Computed properties of SrLaBi (I4/mmm)

The starting structure is that of Sr2Bi (I4/mmm), with half of the Sr replaced by La in one ordered arrangement.

PBE: plane-wave DFT (Quantum ESPRESSO), gave the structure
PET-MAD-S 1.6: machine-learned potential, relaxed for itself

Computing times, on virtual CPUs of a shared server
Method | k-points | One run
PBE (Quantum ESPRESSO) | 8×8×8 | 2.7 min on 8 CPUs
PET-MAD-S 1.6 | n/a | under 1 s on 1 CPU
One run is the wall time to compute the 6-atom cell from scratch, at fixed geometry with those k-points, plus any analysis of its bands, orbitals and charges, which differs between methods.

The density of states is a broadened average over interpolated bands, and can be 20% or more from the value at the Fermi level itself.

The crystal is tetragonal, I4/mmm (No. 139), with a = 4.894 Å, c = 18.515 Å. Its sites are Sr 4e (0, 0, 0.3236); La 4c (0, 1/2, 0); Bi 4e (0, 0, 0.1352).

At 0 K, PET-MAD-S 1.6 finds it unstable, with imaginary vibration in a supercell of 24 atoms (down to 28i cm⁻¹).

Formation energy (eV/atom): PBE gives −0.766, PET-MAD-S 1.6 gives −0.936
Volume per atom (Å³): PBE gives 36.96, PET-MAD-S 1.6 gives 36.30
Bulk modulus (GPa): PET-MAD-S 1.6 gives 34
Density of states at E_F (states/eV per atom): PBE gives 0.98

It has no band gap in PBE, and the states at the Fermi level are mainly La d.